LaB5C (P4mm)

The starting structure is that of LaB6 (Pm-3m), with 1/6 of the B replaced by C in one ordered arrangement.

Method
PBE: plane-wave DFT, gave the structure
PET-MAD-S 1.6: machine-learned potential, relaxed for itself

Computing times, on virtual CPUs of a shared Intel Xeon (Granite Rapids) server
Method | k-points | One run
PBE | 9×9×10 | 45 s on 1 CPU
r2SCAN+SOC | 9×9×10 | 4.7 min on 1 CPU
PET-MAD-S 1.6 | n/a | under 1 s on 1 CPU
One run is the wall time to compute the 7-atom cell from scratch, at fixed geometry with those k-points, plus any analysis of its bands, orbitals and charges, which differs between methods.

The density of states is a broadened average over interpolated bands, and can be 20% or more from the value at the Fermi level itself. The formation energy's elemental references include diamond-cubic C.

Structure
The crystal is tetragonal (P4mm). Its primitive cell in POSCAR format:
LaB5C
1.0
4.1653 0 0
0 -4.1653 0
0 0 -3.9527
B C La
5 1 1
Direct
0.5 0.5 0.1835
0.5 0.1982 0.5019
0.5 0.8018 0.5019
0.1982 0.5 0.5019
0.8018 0.5 0.5019
0.5 0.5 0.7904
0 0 0.0183

Stability
At 0 K, PBE finds no imaginary vibration at the zone centre.

Properties
Formation energy (eV/atom): PBE gives −0.335, PET-MAD-S 1.6 gives −0.425
Volume per atom (Å³): PBE gives 9.80, PET-MAD-S 1.6 gives 9.89
Bulk modulus (GPa): PBE gives 189, PET-MAD-S 1.6 gives 173
Density of states at E_F (states/eV per atom): PBE gives 0.21
Shear modulus (GPa): PBE gives 132, PET-MAD-S 1.6 gives 112
Highest phonon at Γ (cm⁻¹): PBE gives 1279, PET-MAD-S 1.6 gives 1183

It has no band gap in PBE, and the states at the Fermi level are mainly B p, La d and La f.